Relaxed structures: Mg2HgZn2Te5

Hydrostatic pressure was applied to Mg2HgZn2Te5. The atoms and the lattice relaxed at each pressure.

Mg2HgZn2Te5 (R3m), relaxed in PBEsol+D3(BJ) (VASP):
{"group": "R3m", "cell": {"a": 4.397, "c": 54.216}, "sites": [["Hg", "3a", 0, 0, 0.501], ["Mg", "3a", 0, 0, 0.0971], ["Mg", "3a", 0, 0, 0.9032], ["Te", "3a", 0, 0, 0.1478], ["Te", "3a", 0, 0, 0.3499], ["Te", "3a", 0, 0, 0.552], ["Te", "3a", 0, 0, 0.7457], ["Te", "3a", 0, 0, 0.954], ["Zn", "3a", 0, 0, 0.3019], ["Zn", "3a", 0, 0, 0.6975]]}

Mg2HgZn2Te5 (R3m), relaxed in r2SCAN+SOC (our DFT code):
{"group": "R3m", "cell": {"a": 4.481, "c": 55.102}, "sites": [["Hg", "3a", 0, 0, 0.4992], ["Mg", "3a", 0, 0, 0.0973], ["Mg", "3a", 0, 0, 0.9028], ["Te", "3a", 0, 0, 0.0464], ["Te", "3a", 0, 0, 0.2539], ["Te", "3a", 0, 0, 0.4481], ["Te", "3a", 0, 0, 0.6501], ["Te", "3a", 0, 0, 0.852], ["Zn", "3a", 0, 0, 0.3021], ["Zn", "3a", 0, 0, 0.6982]]}

Mg2HgZn2Te5 (R3m), at 0.5 GPa, relaxed in HSE06 (our DFT code):
{"group": "R3m", "cell": {"a": 4.474, "c": 54.988}, "sites": [["Hg", "3a", 0, 0, 0.4993], ["Mg", "3a", 0, 0, 0.0974], ["Mg", "3a", 0, 0, 0.9027], ["Te", "3a", 0, 0, 0.0466], ["Te", "3a", 0, 0, 0.2536], ["Te", "3a", 0, 0, 0.4482], ["Te", "3a", 0, 0, 0.65], ["Te", "3a", 0, 0, 0.852], ["Zn", "3a", 0, 0, 0.302], ["Zn", "3a", 0, 0, 0.6983]]}

Mg2HgZn2Te5 (R3m), at 0.5 GPa, relaxed in PBEsol (our DFT code):
{"group": "R3m", "cell": {"a": 4.433, "c": 54.63}, "sites": [["Hg", "3a", 0, 0, 0.5009], ["Mg", "3a", 0, 0, 0.0972], ["Mg", "3a", 0, 0, 0.903], ["Te", "3a", 0, 0, 0.1479], ["Te", "3a", 0, 0, 0.3499], ["Te", "3a", 0, 0, 0.5518], ["Te", "3a", 0, 0, 0.7457], ["Te", "3a", 0, 0, 0.954], ["Zn", "3a", 0, 0, 0.3019], ["Zn", "3a", 0, 0, 0.6976]]}

Mg2HgZn2Te5 (R3m), at 0.5 GPa, relaxed in r2SCAN (our DFT code):
{"group": "R3m", "cell": {"a": 4.465, "c": 54.957}, "sites": [["Hg", "3a", 0, 0, 0.5009], ["Mg", "3a", 0, 0, 0.0971], ["Mg", "3a", 0, 0, 0.9029], ["Te", "3a", 0, 0, 0.1477], ["Te", "3a", 0, 0, 0.3499], ["Te", "3a", 0, 0, 0.5521], ["Te", "3a", 0, 0, 0.746], ["Te", "3a", 0, 0, 0.9537], ["Zn", "3a", 0, 0, 0.3019], ["Zn", "3a", 0, 0, 0.6978]]}

Mg2HgZn2Te5 (R3m), at 0.5 GPa, relaxed in PBEsol+D3(BJ) (VASP):
{"group": "R3m", "cell": {"a": 4.381, "c": 54.033}, "sites": [["Hg", "3a", 0, 0, 0.501], ["Mg", "3a", 0, 0, 0.0971], ["Mg", "3a", 0, 0, 0.9032], ["Te", "3a", 0, 0, 0.1477], ["Te", "3a", 0, 0, 0.3499], ["Te", "3a", 0, 0, 0.552], ["Te", "3a", 0, 0, 0.7456], ["Te", "3a", 0, 0, 0.9541], ["Zn", "3a", 0, 0, 0.3018], ["Zn", "3a", 0, 0, 0.6975]]}

Mg2HgZn2Te5 (R3m), at 0.5 GPa, relaxed in r2SCAN+SOC (our DFT code):
{"group": "R3m", "cell": {"a": 4.463, "c": 54.902}, "sites": [["Hg", "3a", 0, 0, 0.5009], ["Mg", "3a", 0, 0, 0.0972], ["Mg", "3a", 0, 0, 0.9027], ["Te", "3a", 0, 0, 0.1479], ["Te", "3a", 0, 0, 0.3499], ["Te", "3a", 0, 0, 0.5519], ["Te", "3a", 0, 0, 0.7461], ["Te", "3a", 0, 0, 0.9536], ["Zn", "3a", 0, 0, 0.3018], ["Zn", "3a", 0, 0, 0.6978]]}

Mg2HgZn2Te5 (R3m), at 0.5 GPa, relaxed in LDA (SIESTA):
{"group": "R3m", "cell": {"a": 4.433, "c": 54.435}, "sites": [["Hg", "3a", 0, 0, 0.5008], ["Mg", "3a", 0, 0, 0.097], ["Mg", "3a", 0, 0, 0.903], ["Te", "3a", 0, 0, 0.1478], ["Te", "3a", 0, 0, 0.35], ["Te", "3a", 0, 0, 0.552], ["Te", "3a", 0, 0, 0.746], ["Te", "3a", 0, 0, 0.9539], ["Zn", "3a", 0, 0, 0.3018], ["Zn", "3a", 0, 0, 0.6976]]}

Mg2HgZn2Te5 (R3m), at 1 GPa, relaxed in HSE06 (our DFT code):
{"group": "R3m", "cell": {"a": 4.457, "c": 54.793}, "sites": [["Hg", "3a", 0, 0, 0.4992], ["Mg", "3a", 0, 0, 0.0974], ["Mg", "3a", 0, 0, 0.9027], ["Te", "3a", 0, 0, 0.0466], ["Te", "3a", 0, 0, 0.2536], ["Te", "3a", 0, 0, 0.4481], ["Te", "3a", 0, 0, 0.65], ["Te", "3a", 0, 0, 0.852], ["Zn", "3a", 0, 0, 0.302], ["Zn", "3a", 0, 0, 0.6983]]}

Mg2HgZn2Te5 (R3m), at 1 GPa, relaxed in PBEsol (our DFT code):
{"group": "R3m", "cell": {"a": 4.416, "c": 54.443}, "sites": [["Hg", "3a", 0, 0, 0.4991], ["Mg", "3a", 0, 0, 0.0969], ["Mg", "3a", 0, 0, 0.9028], ["Te", "3a", 0, 0, 0.046], ["Te", "3a", 0, 0, 0.2543], ["Te", "3a", 0, 0, 0.4481], ["Te", "3a", 0, 0, 0.6501], ["Te", "3a", 0, 0, 0.8521], ["Zn", "3a", 0, 0, 0.3024], ["Zn", "3a", 0, 0, 0.6981]]}

Mg2HgZn2Te5 (R3m), at 1 GPa, relaxed in r2SCAN (our DFT code):
{"group": "R3m", "cell": {"a": 4.448, "c": 54.769}, "sites": [["Hg", "3a", 0, 0, 0.499], ["Mg", "3a", 0, 0, 0.0971], ["Mg", "3a", 0, 0, 0.9029], ["Te", "3a", 0, 0, 0.0463], ["Te", "3a", 0, 0, 0.254], ["Te", "3a", 0, 0, 0.4479], ["Te", "3a", 0, 0, 0.6501], ["Te", "3a", 0, 0, 0.8523], ["Zn", "3a", 0, 0, 0.3022], ["Zn", "3a", 0, 0, 0.6982]]}

Mg2HgZn2Te5 (R3m), at 1 GPa, relaxed in PBEsol+D3(BJ) (VASP):
{"group": "R3m", "cell": {"a": 4.366, "c": 53.87}, "sites": [["Hg", "3a", 0, 0, 0.4989], ["Mg", "3a", 0, 0, 0.0967], ["Mg", "3a", 0, 0, 0.9029], ["Te", "3a", 0, 0, 0.0459], ["Te", "3a", 0, 0, 0.2544], ["Te", "3a", 0, 0, 0.448], ["Te", "3a", 0, 0, 0.6501], ["Te", "3a", 0, 0, 0.8523], ["Zn", "3a", 0, 0, 0.3026], ["Zn", "3a", 0, 0, 0.6982]]}

Mg2HgZn2Te5 (R3m), at 1 GPa, relaxed in r2SCAN+SOC (our DFT code):
{"group": "R3m", "cell": {"a": 4.446, "c": 54.714}, "sites": [["Hg", "3a", 0, 0, 0.4991], ["Mg", "3a", 0, 0, 0.0972], ["Mg", "3a", 0, 0, 0.9028], ["Te", "3a", 0, 0, 0.0463], ["Te", "3a", 0, 0, 0.2539], ["Te", "3a", 0, 0, 0.4481], ["Te", "3a", 0, 0, 0.6501], ["Te", "3a", 0, 0, 0.8521], ["Zn", "3a", 0, 0, 0.3022], ["Zn", "3a", 0, 0, 0.6982]]}

Mg2HgZn2Te5 (R3m), at 1 GPa, relaxed in LDA (SIESTA):
{"group": "R3m", "cell": {"a": 4.417, "c": 54.259}, "sites": [["Hg", "3a", 0, 0, 0.4991], ["Mg", "3a", 0, 0, 0.0969], ["Mg", "3a", 0, 0, 0.903], ["Te", "3a", 0, 0, 0.0461], ["Te", "3a", 0, 0, 0.254], ["Te", "3a", 0, 0, 0.448], ["Te", "3a", 0, 0, 0.65], ["Te", "3a", 0, 0, 0.8522], ["Zn", "3a", 0, 0, 0.3024], ["Zn", "3a", 0, 0, 0.6982]]}

Mg2HgZn2Te5 (R3m), at 2 GPa, relaxed in HSE06 (our DFT code):
{"group": "R3m", "cell": {"a": 4.425, "c": 54.434}, "sites": [["Hg", "3a", 0, 0, 0.4991], ["Mg", "3a", 0, 0, 0.0973], ["Mg", "3a", 0, 0, 0.9027], ["Te", "3a", 0, 0, 0.0465], ["Te", "3a", 0, 0, 0.2537], ["Te", "3a", 0, 0, 0.4481], ["Te", "3a", 0, 0, 0.65], ["Te", "3a", 0, 0, 0.8521], ["Zn", "3a", 0, 0, 0.3021], ["Zn", "3a", 0, 0, 0.6984]]}

Mg2HgZn2Te5 (R3m), at 2 GPa, relaxed in PBEsol (our DFT code):
{"group": "R3m", "cell": {"a": 4.384, "c": 54.099}, "sites": [["Hg", "3a", 0, 0, 0.501], ["Mg", "3a", 0, 0, 0.0971], ["Mg", "3a", 0, 0, 0.9032], ["Te", "3a", 0, 0, 0.1478], ["Te", "3a", 0, 0, 0.3499], ["Te", "3a", 0, 0, 0.5519], ["Te", "3a", 0, 0, 0.7456], ["Te", "3a", 0, 0, 0.954], ["Zn", "3a", 0, 0, 0.3018], ["Zn", "3a", 0, 0, 0.6975]]}

Mg2HgZn2Te5 (R3m), at 2 GPa, relaxed in r2SCAN (our DFT code):
{"group": "R3m", "cell": {"a": 4.416, "c": 54.424}, "sites": [["Hg", "3a", 0, 0, 0.4989], ["Mg", "3a", 0, 0, 0.097], ["Mg", "3a", 0, 0, 0.9029], ["Te", "3a", 0, 0, 0.0462], ["Te", "3a", 0, 0, 0.2541], ["Te", "3a", 0, 0, 0.4478], ["Te", "3a", 0, 0, 0.6501], ["Te", "3a", 0, 0, 0.8524], ["Zn", "3a", 0, 0, 0.3023], ["Zn", "3a", 0, 0, 0.6982]]}

Mg2HgZn2Te5 (R3m), at 2 GPa, relaxed in PBEsol+D3(BJ) (VASP):
{"group": "R3m", "cell": {"a": 4.337, "c": 53.574}, "sites": [["Hg", "3a", 0, 0, 0.4988], ["Mg", "3a", 0, 0, 0.0966], ["Mg", "3a", 0, 0, 0.9029], ["Te", "3a", 0, 0, 0.0459], ["Te", "3a", 0, 0, 0.2544], ["Te", "3a", 0, 0, 0.4479], ["Te", "3a", 0, 0, 0.6501], ["Te", "3a", 0, 0, 0.8524], ["Zn", "3a", 0, 0, 0.3026], ["Zn", "3a", 0, 0, 0.6982]]}

Mg2HgZn2Te5 (R3m), at 2 GPa, relaxed in r2SCAN+SOC (our DFT code):
{"group": "R3m", "cell": {"a": 4.415, "c": 54.365}, "sites": [["Hg", "3a", 0, 0, 0.499], ["Mg", "3a", 0, 0, 0.0971], ["Mg", "3a", 0, 0, 0.9028], ["Te", "3a", 0, 0, 0.0463], ["Te", "3a", 0, 0, 0.254], ["Te", "3a", 0, 0, 0.448], ["Te", "3a", 0, 0, 0.6501], ["Te", "3a", 0, 0, 0.8522], ["Zn", "3a", 0, 0, 0.3023], ["Zn", "3a", 0, 0, 0.6982]]}

Mg2HgZn2Te5 (R3m), at 2 GPa, relaxed in LDA (SIESTA):
{"group": "R3m", "cell": {"a": 4.388, "c": 53.927}, "sites": [["Hg", "3a", 0, 0, 0.499], ["Mg", "3a", 0, 0, 0.0969], ["Mg", "3a", 0, 0, 0.903], ["Te", "3a", 0, 0, 0.0461], ["Te", "3a", 0, 0, 0.2541], ["Te", "3a", 0, 0, 0.4479], ["Te", "3a", 0, 0, 0.65], ["Te", "3a", 0, 0, 0.8524], ["Zn", "3a", 0, 0, 0.3025], ["Zn", "3a", 0, 0, 0.6982]]}
